Crystal record: Ta8SiC3 (P-3m1)

Ta8SiC3 was built from Ta2C (P-3m1) by replacing 25% of the C by Si in an ordered pattern.

Method
The geometry is from r2SCAN (500 eV cutoff) under symmetry constraints. Values from the hybrid HSE06 and PBEsol follow a separate relaxation.

Computing times, on virtual CPUs of a shared AMD EPYC server
Method | k-points | One run
r2SCAN | 7×6×6 | 54 s on 1 CPU
PBEsol | 7×6×6 | 23 s on 1 CPU
r2SCAN+SOC | 7×6×6 | 64 s on 2 CPUs
HSE06 | 7×6×6 | 41 s on 8 CPUs
One run is the wall time to compute the 12-atom cell from scratch, at fixed geometry with those k-points, plus any analysis of its bands, orbitals and charges, which differs between methods.

The formation energy's elemental references include diamond-cubic C. HSE06 tends to make a metal's bands too wide and its moments too large, so a GGA is often nearer to measurement. The density of states is a broadened average over interpolated bands, and can be 20% or more from the value at the Fermi level itself.

Structure
The crystal is trigonal (P-3m1). Its primitive cell in POSCAR format:
Ta8SiC3
1.0
0 0 5.0102
6.3928 0 0
-3.1964 5.5363 0
Si C Ta
1 3 8
Direct
0 0 0
0 0 0.5
0 0.5 0
0 0.5 0.5
0.2664 0.1766 0.3531
0.2664 0.1766 0.8234
0.2444 0.6667 0.3333
0.2664 0.6469 0.8234
0.7336 0.3531 0.1766
0.7556 0.3333 0.6667
0.7336 0.8234 0.1766
0.7336 0.8234 0.6469

Properties
Formation energy (eV/atom): r2SCAN gives −0.391, HSE06 gives −0.441, PBEsol gives −0.344
Volume per atom (Å³): r2SCAN gives 14.78, HSE06 gives 14.72, PBEsol gives 14.56
Bulk modulus (GPa): PBEsol gives 236
Density of states within 0.4 eV of E_F (states/eV per atom): r2SCAN gives 0.34, HSE06 gives 0.27, PBEsol gives 0.40
Shear modulus (GPa): PBEsol gives 104

It has no band gap in r2SCAN, and the states at the Fermi level are mainly Ta d. It has none in HSE06 either. The machine-learned potential SevenNet-l3i5 disagrees on the shear modulus, giving 69 GPa.

Stability
At 0 K, r2SCAN finds no imaginary vibration at the zone centre. Its r2SCAN energy of mixing from Ta2C and Ta2Si in the P-3m1 structure is +157 meV/atom.